Relaxed structures from a DFT study of Zr on Zn's site in ZnO (P63mc)

They can include metastable forms, forms that only their symmetry keeps from distorting, and reference structures, such as a clean host or a free molecule. Many lattices were held, and may come from another functional.

A supercell with the defect (36 O, 35 Zn and 1 Zr atoms, charge +2), relaxed in r2SCAN:
72
Lattice="9.7223 0 0 4.8612 8.4198 0 0 0 10.4402" pbc="T T T"
Zn 3.328 1.894 0.022
Zn 6.402 1.894 0.021
Zn 8.047 4.743 0.021
Zn 11.405 4.743 0.022
Zn 6.51 7.405 0.021
Zn 12.943 7.405 0.022
Zn 9.726 7.488 0.01
O 9.718 1.867 1.934
O 3.222 1.866 1.979
O 6.493 1.866 1.978
O 4.858 4.675 1.959
O 8.109 4.663 1.978
O 11.329 4.662 1.979
O 6.473 7.495 1.978
O 9.719 7.482 1.976
O 12.965 7.494 1.978
Zn 4.857 0.927 2.617
Zn 3.248 3.745 2.618
Zn 6.466 3.745 2.618
Zn 4.857 6.532 2.618
Zn 8.103 6.547 2.617
Zn 11.334 6.546 2.617
Zn 1.672 0.899 2.695
Zn 8.04 0.898 2.695
Zn 9.718 3.8 2.695
O 1.609 0.945 4.64
O 4.863 0.938 4.583
O 8.117 0.945 4.64
O 3.247 3.747 4.584
O 6.481 3.747 4.584
O 9.725 3.728 4.641
O 4.864 6.547 4.584
O 8.105 6.551 4.583
O 11.345 6.551 4.583
Zn 3.264 1.888 5.214
Zn 6.464 1.889 5.214
Zn 4.865 4.681 5.222
Zn 8.083 4.691 5.214
Zn 11.368 4.69 5.214
Zn 6.483 7.462 5.214
Zn 9.726 7.487 5.207
Zn 12.969 7.462 5.214
Zn 9.725 1.873 5.293
O 3.251 1.881 7.199
O 6.465 1.881 7.199
O 4.858 4.676 7.203
O 8.083 4.682 7.198
O 11.356 4.682 7.199
O 6.476 7.464 7.199
O 9.72 7.483 7.185
O 12.964 7.464 7.199
O 9.719 1.868 7.345
Zn 1.675 0.899 7.719
Zn 8.039 0.899 7.719
Zn 9.719 3.806 7.719
Zn 4.857 0.922 7.804
Zn 3.247 3.746 7.821
Zn 6.468 3.746 7.821
Zn 4.858 6.534 7.821
Zn 8.109 6.552 7.804
Zn 11.329 6.552 7.804
O 1.648 0.924 9.805
O 4.864 0.922 9.789
O 8.08 0.924 9.805
O 3.23 3.737 9.81
O 6.498 3.737 9.81
O 9.725 3.772 9.805
O 4.864 6.566 9.81
O 8.119 6.559 9.789
O 11.332 6.559 9.79
Zr 9.726 1.874 10.379
Zn 4.865 4.681 10.427

A supercell with the defect (96 O, 95 Zn and 1 Zr atoms, charge +2), relaxed in r2SCAN:
192
Lattice="12.9631 0 0 6.4815 11.2264 0 0 0 15.6603" pbc="T T T"
Zn 3.35 1.892 0.018
Zn 9.614 1.891 0.018
Zn 11.272 4.761 0.018
Zn 14.657 4.761 0.018
Zn 12.964 7.502 0.001
Zn 8.139 10.187 0.018
Zn 17.788 10.186 0.018
Zn 11.359 10.281 0.001
Zn 14.568 10.281 0.001
O 12.962 1.87 1.905
O 3.227 1.871 1.974
O 6.481 1.87 1.97
O 9.735 1.871 1.974
O 4.855 4.674 1.967
O 8.107 4.674 1.967
O 11.348 4.665 1.974
O 14.577 4.665 1.975
O 6.481 7.49 1.967
O 9.722 7.484 1.971
O 12.963 7.477 1.976
O 16.203 7.483 1.971
O 8.094 10.301 1.974
O 11.337 10.293 1.976
O 14.588 10.293 1.976
O 17.831 10.301 1.974
Zn 4.871 0.932 2.622
Zn 8.09 0.932 2.622
Zn 3.251 3.748 2.633
Zn 6.481 3.745 2.607
Zn 9.71 3.747 2.633
Zn 4.864 6.546 2.607
Zn 8.098 6.546 2.607
Zn 11.339 6.558 2.622
Zn 14.586 6.558 2.623
Zn 6.48 9.342 2.633
Zn 9.729 9.347 2.623
Zn 16.195 9.346 2.623
Zn 12.962 9.354 2.609
Zn 1.68 0.9 2.681
Zn 11.28 0.899 2.682
Zn 12.962 3.811 2.681
O 1.609 0.943 4.615
O 4.854 0.94 4.591
O 8.111 0.94 4.591
O 11.355 0.943 4.616
O 3.235 3.739 4.599
O 6.482 3.743 4.58
O 9.729 3.739 4.598
O 12.963 3.73 4.615
O 4.862 6.55 4.58
O 8.102 6.55 4.58
O 11.343 6.541 4.591
O 14.584 6.541 4.591
O 6.482 9.364 4.599
O 9.715 9.361 4.591
O 12.964 9.356 4.582
O 16.212 9.361 4.591
Zn 6.482 1.875 5.219
Zn 4.866 4.681 5.218
Zn 8.099 4.681 5.218
Zn 6.482 7.481 5.219
Zn 9.721 7.484 5.219
Zn 12.964 7.486 5.22
Zn 16.207 7.484 5.22
Zn 11.345 10.291 5.22
Zn 14.583 10.291 5.22
Zn 3.247 1.875 5.252
Zn 9.718 1.876 5.253
Zn 12.964 1.873 5.291
Zn 11.338 4.681 5.253
Zn 14.59 4.681 5.253
Zn 8.102 10.286 5.253
Zn 17.826 10.286 5.253
O 3.231 1.867 7.225
O 6.481 1.872 7.195
O 9.731 1.867 7.225
O 4.859 4.677 7.194
O 8.102 4.677 7.194
O 11.35 4.672 7.226
O 14.574 4.672 7.226
O 6.481 7.485 7.195
O 9.721 7.484 7.195
O 12.962 7.484 7.195
O 16.204 7.484 7.195
O 8.1 10.301 7.226
O 11.342 10.291 7.194
O 14.583 10.291 7.194
O 17.825 10.301 7.226
O 12.962 1.871 7.258
Zn 4.866 0.932 7.823
Zn 8.095 0.932 7.823
Zn 3.246 3.745 7.831
Zn 6.48 3.744 7.821
Zn 9.714 3.746 7.831
Zn 4.861 6.548 7.822
Zn 8.1 6.548 7.822
Zn 11.341 6.555 7.824
Zn 14.582 6.555 7.824
Zn 6.481 9.347 7.832
Zn 9.727 9.352 7.824
Zn 12.962 9.355 7.818
Zn 16.197 9.352 7.823
Zn 1.621 0.934 7.881
Zn 11.34 0.935 7.881
Zn 12.962 3.744 7.881
O 4.865 0.934 9.805
O 8.099 0.934 9.805
O 3.248 3.746 9.814
O 6.482 3.744 9.802
O 9.717 3.746 9.815
O 4.863 6.549 9.802
O 8.102 6.549 9.803
O 11.344 6.553 9.806
O 14.583 6.553 9.806
O 6.482 9.349 9.815
O 9.727 9.355 9.806
O 12.964 9.356 9.798
O 16.2 9.354 9.806
O 1.614 0.94 9.879
O 11.35 0.94 9.879
O 12.963 3.734 9.879
Zn 3.266 1.882 10.423
Zn 6.482 1.876 10.419
Zn 9.698 1.882 10.423
Zn 4.871 4.684 10.429
Zn 8.093 4.684 10.429
Zn 11.322 4.694 10.424
Zn 14.605 4.694 10.423
Zn 6.482 7.474 10.429
Zn 9.72 7.483 10.42
Zn 12.964 7.491 10.42
Zn 16.208 7.483 10.419
Zn 8.107 10.265 10.423
Zn 11.349 10.289 10.42
Zn 14.579 10.289 10.42
Zn 17.821 10.265 10.423
Zn 12.964 1.871 10.492
O 3.263 1.882 12.422
O 6.481 1.878 12.405
O 9.698 1.882 12.422
O 4.866 4.68 12.415
O 8.096 4.68 12.416
O 11.321 4.691 12.423
O 14.604 4.69 12.422
O 6.481 7.477 12.416
O 9.716 7.48 12.406
O 12.963 7.485 12.406
O 16.21 7.479 12.405
O 8.103 10.265 12.422
O 11.344 10.29 12.406
O 14.581 10.289 12.406
O 17.822 10.264 12.422
O 12.962 1.869 12.589
Zn 1.688 0.896 12.93
Zn 11.273 0.895 12.929
Zn 12.963 3.819 12.93
Zn 4.884 0.925 13.024
Zn 8.077 0.925 13.024
Zn 6.481 3.742 13.034
Zn 3.26 3.752 13.036
Zn 9.702 3.752 13.037
Zn 4.861 6.547 13.034
Zn 8.101 6.548 13.034
Zn 11.339 6.573 13.025
Zn 14.586 6.573 13.024
Zn 6.481 9.332 13.036
Zn 9.742 9.339 13.025
Zn 16.183 9.338 13.024
Zn 12.963 9.354 13.03
O 1.653 0.918 15.025
O 4.876 0.92 15.011
O 8.087 0.919 15.011
O 11.309 0.916 15.025
O 3.228 3.734 15.029
O 6.482 3.737 15.021
O 9.737 3.734 15.029
O 12.965 3.778 15.025
O 4.858 6.551 15.021
O 8.107 6.551 15.021
O 11.349 6.569 15.011
O 14.578 6.569 15.011
O 9.744 9.349 15.011
O 16.183 9.349 15.011
O 6.482 9.372 15.029
O 12.963 9.355 15.013
Zr 12.962 1.87 15.57
Zn 6.482 1.872 15.655
Zn 4.875 4.685 15.651
Zn 8.09 4.685 15.651
Zn 6.483 7.471 15.651
Zn 9.722 7.483 15.656
Zn 16.206 7.483 15.655

A supercell with the defect (36 O, 35 Zn and 1 Zr atoms, charge +2), relaxed in HSE06 with r2SCAN's correction to the forces for the k-mesh:
72
Lattice="9.7644 0 0 4.8822 8.4562 0 0 0 10.4873" pbc="T T T"
Zn 3.343 1.904 0.02
Zn 6.429 1.904 0.02
Zn 8.079 4.761 0.02
Zn 11.457 4.762 0.02
Zn 6.535 7.436 0.02
Zn 12.999 7.436 0.021
Zn 9.767 7.519 0.008
O 9.762 1.877 1.934
O 3.24 1.876 1.986
O 6.521 1.875 1.986
O 4.88 4.696 1.969
O 8.143 4.685 1.986
O 11.381 4.685 1.986
O 6.502 7.527 1.986
O 9.762 7.515 1.985
O 13.022 7.527 1.987
Zn 4.879 0.931 2.63
Zn 3.264 3.763 2.631
Zn 6.495 3.762 2.631
Zn 4.879 6.561 2.631
Zn 8.139 6.577 2.63
Zn 11.383 6.577 2.63
Zn 1.686 0.902 2.7
Zn 8.073 0.902 2.7
Zn 9.762 3.826 2.7
O 4.883 0.941 4.605
O 3.259 3.761 4.607
O 6.508 3.761 4.607
O 4.883 6.575 4.607
O 8.138 6.577 4.605
O 11.393 6.577 4.605
O 1.617 0.947 4.654
O 8.15 0.947 4.654
O 9.766 3.745 4.654
Zn 3.275 1.894 5.238
Zn 6.493 1.894 5.238
Zn 4.884 4.7 5.245
Zn 8.118 4.709 5.238
Zn 11.415 4.709 5.238
Zn 6.509 7.495 5.238
Zn 9.766 7.518 5.231
Zn 13.023 7.495 5.238
Zn 9.766 1.88 5.301
O 3.263 1.886 7.234
O 6.497 1.886 7.233
O 4.88 4.696 7.237
O 8.122 4.701 7.233
O 11.402 4.701 7.234
O 6.505 7.502 7.234
O 9.762 7.515 7.221
O 13.019 7.502 7.234
O 9.762 1.878 7.363
Zn 1.677 0.906 7.758
Zn 4.879 0.927 7.838
Zn 8.082 0.907 7.758
Zn 9.761 3.817 7.758
Zn 8.143 6.58 7.839
Zn 11.379 6.58 7.838
Zn 3.261 3.761 7.853
Zn 6.497 3.761 7.853
Zn 4.879 6.564 7.854
O 4.885 0.928 9.837
O 8.151 6.585 9.837
O 11.382 6.586 9.837
O 1.638 0.937 9.859
O 8.132 0.938 9.859
O 3.245 3.753 9.855
O 6.524 3.753 9.855
O 9.767 3.769 9.86
O 4.884 6.594 9.855
Zr 9.768 1.882 10.437
Zn 4.885 4.7 10.476

A supercell with the defect (36 O, 35 Zn and 1 Zr atoms, charge +2), relaxed in PBEsol with r2SCAN's correction to the forces for the k-mesh:
72
Lattice="9.708 0 0 4.854 8.4074 0 0 0 10.449" pbc="T T T"
Zn 3.324 1.895 0.023
Zn 6.394 1.894 0.023
Zn 8.035 4.736 0.022
Zn 11.392 4.736 0.023
Zn 6.499 7.394 0.022
Zn 12.926 7.394 0.022
Zn 9.712 7.477 0.013
O 9.704 1.866 1.942
O 3.219 1.864 1.978
O 6.483 1.864 1.978
O 4.851 4.668 1.96
O 8.095 4.657 1.978
O 11.314 4.657 1.978
O 6.463 7.483 1.978
O 9.705 7.47 1.976
O 12.946 7.484 1.978
Zn 4.85 0.926 2.621
Zn 3.243 3.74 2.623
Zn 6.456 3.74 2.623
Zn 4.85 6.523 2.623
Zn 8.09 6.538 2.621
Zn 11.318 6.538 2.621
Zn 1.67 0.898 2.694
Zn 8.03 0.898 2.695
Zn 9.704 3.798 2.695
O 1.607 0.944 4.638
O 4.856 0.936 4.585
O 8.105 0.944 4.639
O 3.241 3.74 4.587
O 6.472 3.74 4.587
O 9.711 3.723 4.639
O 4.857 6.538 4.587
O 8.092 6.541 4.586
O 11.328 6.541 4.585
Zn 3.257 1.884 5.22
Zn 6.457 1.884 5.221
Zn 4.858 4.674 5.226
Zn 8.074 4.682 5.221
Zn 11.349 4.683 5.221
Zn 6.473 7.454 5.221
Zn 9.711 7.476 5.212
Zn 12.949 7.454 5.221
Zn 9.712 1.871 5.297
O 3.244 1.875 7.203
O 6.456 1.875 7.204
O 4.85 4.668 7.205
O 8.072 4.673 7.204
O 11.337 4.674 7.204
O 6.466 7.454 7.204
O 9.704 7.471 7.189
O 12.943 7.454 7.203
O 9.705 1.865 7.338
Zn 1.668 0.898 7.737
Zn 8.031 0.899 7.736
Zn 9.704 3.795 7.737
Zn 4.849 0.919 7.811
Zn 3.241 3.739 7.826
Zn 6.457 3.738 7.826
Zn 4.849 6.524 7.826
Zn 8.095 6.541 7.811
Zn 11.312 6.541 7.811
O 1.643 0.925 9.815
O 4.858 0.921 9.795
O 8.071 0.924 9.815
O 3.228 3.733 9.813
O 6.487 3.733 9.814
O 9.712 3.764 9.816
O 8.107 6.55 9.795
O 11.316 6.55 9.795
O 4.858 6.555 9.814
Zr 9.712 1.871 10.401
Zn 4.858 4.674 10.439
